Tetragonal CsAu4Se3 from first principles

The starting structure is that of RbCu4Se3 (P4/mmm), with Rb replaced by Cs and Cu replaced by Au.

The geometry is from LDA (VASP, 500 eV cutoff) under symmetry constraints. Values from the machine-learned potential PET-OMAD-S follow a separate relaxation.

Computing times, on virtual CPUs of a shared Intel Xeon (Granite Rapids) server
Method | k-points | One run
LDA (VASP) | 9×9×4 | not given
r2SCAN (our DFT code) | 9×9×4 | 2.2 min on 1 CPU
PET-OMAD-S | n/a | under 1 s on 1 CPU
One run is the wall time to compute the 8-atom cell from scratch, at fixed geometry with those k-points, plus any analysis of its bands, orbitals and charges, which differs between methods.

A machine-learned potential finds that this structure, once disturbed, distorts and gains at least 176 meV per atom. The density of states is a broadened average over interpolated bands, and can be 20% or more from the value at the Fermi level itself.

The crystal is tetragonal (P4/mmm). Its primitive cell in extended XYZ format, in Å:
8
Lattice="4.1761 0 0 0 4.1761 0 0 0 10.6292" pbc="T T T"
Se 0 0 0
Se 2.088 2.088 7.23
Se 2.088 2.088 3.399
Cs 0 0 5.315
Au 0 2.088 8.776
Au 2.088 0 8.776
Au 0 2.088 1.853
Au 2.088 0 1.853

Method | Formation energy (eV/atom) | Volume per atom (Å³) | Bulk modulus (GPa) | Density of states at E_F (states/eV per atom)
LDA | −0.086 | 23.17 | n/a | 0.38
PET-OMAD-S | −0.056 | 23.83 | 42 | n/a

It has no band gap in LDA, and the states at the Fermi level are mainly Au d and Se p.

At 0 K, PET-OMAD-S finds it unstable, with imaginary vibration at the zone centre (down to 61i cm⁻¹).